Monoclinic CuMnOF3 from first principles

The starting structure is that of LiVOF3 (P21), with V replaced by Mn, and Li replaced by Cu.

VASP relaxed the atoms and the lattice in PBE+U, with PBE PAW potentials (O, F, Mn_pv, Cu), a 520 eV cutoff, Gaussian smearing of 0.05 eV, U = 3.9 eV on Mn d and 5×4×2 k-points along the computed cell's own vectors. r2SCAN was run once at that geometry, with no U, from the same starting spins. The spins are collinear and spin–orbit coupling is left out, so no moment has an orbital part. An atom's moment is the part within a sphere round it, so the atoms' moments needn't add up to the cell's. In a test, such moments on V to Ni lay typically 0.2 to 0.4 μB from measured ordered moments. In a test, a search of spin orders like the one below ended with antiparallel spins for three in four known antiferromagnets, and with parallel ones for seven in eight ferromagnets.

Computing times, on virtual CPUs of a shared Intel Xeon server
Method | k-points | Work | Runs | Total CPU time
PBE+U (VASP) | 5×4×2 | 1 cell of 24 atoms, relaxed | 8 | 6.2 h
r2SCAN (VASP) | 5×4×2 | 1 cell of 24 atoms, fixed geometry | 1 | 2.7 h
A total includes any relaxation, mostly from another method's geometry, and further runs for band edges, spin states, other properties or references, whose cells and meshes can differ.

The atoms moved far, or the cell changed much in shape, as it relaxed. So its bonds may not be those of the starting structure. The PBE+U formation energy is against the pure elements, each relaxed by the same method but with no U on Mn. It includes the fitted corrections of Wang et al. (2021) that the Materials Project uses: −0.687 eV for each O, −0.462 eV for each F and −1.668 eV for each Mn. In a test on known compounds, such values lay typically 0.05 eV per atom from measured enthalpies, and over 0.18 in one case of ten. It doesn't show whether the crystal is stable against other compounds.

Property | Method and value
Net spin moment of the 24-atom cell | PBE+U gives 0.00 μB, r2SCAN gives 0.00 μB
Formation energy | PBE+U gives −2.079 eV/atom
Volume | PBE+U gives 12.75 Å³ per atom

In PBE+U the state given has antiparallel spins that cancel, and a gap at the computed k-points. Its spins started with sizes of 5 μB on Mn and 1 μB on Cu. The cell was doubled to hold this order. The crystal was first relaxed from a start with parallel spins, and two other patterns of signs were then tried at that geometry. The lower lay 41 meV per atom of Cu or Mn below the first state, so it was relaxed in its turn and is the one given. The first had parallel spins, with a net moment of 20.00 μB for this cell. An order that wasn't tried may lie lower. The relaxation kept the symmetry of the atoms and their starting spins. Any distortions of under 0.02 Å were then averaged out.

The crystal is monoclinic (P21). Its 24-atom cell in JSON:
{"lattice_angstrom": [[0.0, 4.8984, 0.0], [-2.4674, 0.0, 5.9304], [7.9829, 0.0, 6.1373]], "species": ["O", "O", "O", "O", "F", "F", "F", "F", "F", "F", "F", "F", "F", "F", "F", "F", "Mn", "Mn", "Mn", "Mn", "Cu", "Cu", "Cu", "Cu"], "fractional": [[0.8511, 0.8609, 0.244], [0.3511, 0.6391, 0.256], [0.8511, 0.3609, 0.744], [0.3511, 0.1391, 0.756], [0.5767, 0.6023, 0.0241], [0.7071, 0.5788, 0.4833], [0.9497, 0.3687, 0.2675], [0.4497, 0.1313, 0.2325], [0.2071, 0.9212, 0.0167], [0.0767, 0.8977, 0.4759], [0.5767, 0.1023, 0.5241], [0.7071, 0.0788, 0.9833], [0.9497, 0.8687, 0.7675], [0.4497, 0.6313, 0.7325], [0.2071, 0.4212, 0.5167], [0.0767, 0.3977, 0.9759], [0.0293, 0.6276, 0.3656], [0.5293, 0.8724, 0.1344], [0.0293, 0.1276, 0.8656], [0.5293, 0.3724, 0.6344], [0.2548, 0.4605, 0.1375], [0.7548, 0.0395, 0.3625], [0.2548, 0.9605, 0.6375], [0.7548, 0.5395, 0.8625]]}

Spin moments in μB, in the same order of atoms:
PBE+U: −0.23 −0.23 0.23 0.23 0.00 0.00 −0.04 −0.04 0.00 0.00 0.00 0.00 0.04 0.04 0.00 0.00 3.93 3.93 −3.93 −3.93 −0.62 −0.62 0.62 0.62
r2SCAN: −0.17 −0.17 0.17 0.17 0.01 0.00 −0.02 −0.02 0.00 0.01 −0.01 0.00 0.02 0.02 0.00 −0.01 3.80 3.80 −3.80 −3.80 −0.69 −0.69 0.69 0.69